Pb2BiNbO6 (R3)

Pb2BiNbO6 was built from Sn2BiNbO6 (R3; itself made from SnHfO3 by substitution) by replacing Sn by Pb.

The geometry is from r2SCAN+rVV10 (VASP, 520 eV cutoff) under symmetry constraints. Single-point runs followed with the hybrid HSE06 (VASP). Values from rev-vdW-DF2 (VASP) follow a separate relaxation.

Computing times, on virtual CPUs of a shared Intel Xeon server
Method | k-points | One run
r2SCAN+rVV10 (VASP) | 6×6×6 | 2.4 min on 8 CPUs
rev-vdW-DF2 (VASP) | 6×6×6 | 2.5 min on 4 CPUs
mBJ (VASP) | 6×6×6 | 13 min on 1 CPU
HLE17 (VASP) | 6×6×6 | 9.8 min on 1 CPU
B1WC (VASP) | 3×3×3 | 6.9 min on 12 CPUs
HSE06 (VASP) | 3×3×3 | 9.5 min on 12 CPUs
HSE06+BSE (VASP) | 6×6×6 | 36 min on 16 CPUs
One run is the wall time to compute the 10-atom cell from scratch, at fixed geometry with those k-points, plus any analysis of its bands, orbitals and charges, which differs between methods. Semilocal runs correct the energies, forces and stresses of HSE06 (VASP) for a coarse k-mesh, and a single run's time leaves them out. The time of a method with +BSE in its name includes its semilocal bands and screening, but not the run whose gap it borrows.

The cell's proportions changed by 32% as it relaxed. Spin-orbit coupling is left out of the properties listed below, though the crystal holds Bi and Pb. The HSE06 k-mesh is coarse, which can put its gap about 0.05 eV off.

The crystal is trigonal (R3). Its primitive cell in POSCAR format:
Pb2BiNbO6
1.0
-2.9699 -5.144 0
-2.9699 5.144 0
2.9699 1.7147 -5.1355
O Nb Pb Bi
6 1 2 1
Direct
0.5129 0.9949 0.7739
0.779 0.518 0.7739
0.7378 0.6474 0.2274
0.256 0.261 0.7739
0.137 0.4896 0.2274
0.5799 0.0903 0.2274
0.7017 0.3509 0.0526
0.7376 0.8688 0.6063
0.2719 0.1359 0.4078
0.2862 0.6431 0.9293

Band gap (eV): r2SCAN+rVV10 gives 2.41, HSE06 gives 3.07, rev-vdW-DF2 gives 2.22
Formation energy (eV/atom): r2SCAN+rVV10 gives −1.898, rev-vdW-DF2 gives −1.861
Volume per atom (Å³): r2SCAN+rVV10 gives 15.69, rev-vdW-DF2 gives 16.05
Harmonic-mean electron mass (m_e): r2SCAN+rVV10 gives 0.825, HSE06 gives 0.763, rev-vdW-DF2 gives 0.899

In r2SCAN+rVV10 the gap is indirect; the valence edge is mainly O p. HLE17 in the program VASP disagrees on the harmonic-mean electron mass, giving 2.050 m_e. mBJ in the program VASP disagrees on the harmonic-mean electron mass, giving 1.553 m_e. Excitons were added by the Bethe-Salpeter equation (HSE06+BSE, in VASP), on r2SCAN bands moved rigidly to the gap of HSE06. The equation's k-mesh and limited bands can put its refractive index 5% off, or 10% near the absorption edge. HSE06's gap is often 1 to 3 eV too narrow in a wide-gap crystal, and about 1 eV in a thin film, which puts the excitons too low by as much, and an index up to 15% too high. In HSE06+BSE, the mean refractive index at 589 nm is 2.84.